Trigonal YInB2N4 from first principles

This crystal was built from YScGa2N4 (R3m; itself made from ScN by substitution) by replacing Sc by In, then replacing Ga by B.

Method
Structure relaxed by PBEsol in the program VASP. Relaxed separately: the machine-learned potential PET-OMAD-S+D3(BJ).

Computing times, on virtual CPUs of a shared server
Method | k-points | One run
PBEsol (VASP) | 10×10×10 | 3.1 min on 1 CPU
PET-OMAD-S+D3(BJ) | n/a | under 1 s on 1 CPU
One run is the wall time to compute the 8-atom cell from scratch, at fixed geometry with those k-points, plus any analysis of its bands, orbitals and charges, which differs between methods.

An atom moved by 1.1 Å as the cell relaxed, so its bonds may not be those that it was built with. The cell's proportions changed by 43% as it relaxed. A machine-learned potential finds that this structure, once disturbed, distorts and gains at least 839 meV per atom.

Properties
Method | Formation energy (eV/atom) | Volume per atom (Å³) | Bulk modulus (GPa)
PBEsol | 0.210 | 11.11 | n/a
PET-OMAD-S+D3(BJ) | 0.158 | 10.64 | 89

It has no band gap in PBEsol.

Stability
At 0 K, PET-OMAD-S+D3(BJ) finds it unstable, with imaginary vibration in a supercell of 32 atoms (down to 64i cm⁻¹). In PBEsol it is unstable against its elements.

Structure
The crystal is trigonal (R3m). Its primitive cell in extended XYZ format, in Å:
8
Lattice="-2.8238 0 0 1.4119 -2.4455 0 1.4119 0.8152 12.8694" pbc="T T T"
N 1.412 -0.815 11.883
N 0 -1.63 8.204
N 0 0 5.18
N -1.412 -0.815 2.22
In 1.412 -0.815 6.638
B 0 -1.63 11.857
B 0 -1.63 2.256
Y 0 0 9.674

Y has 3 N at 2.19 Å; In has 6 N at 2.19 to 2.26 Å; B has 3 N at 1.63 Å.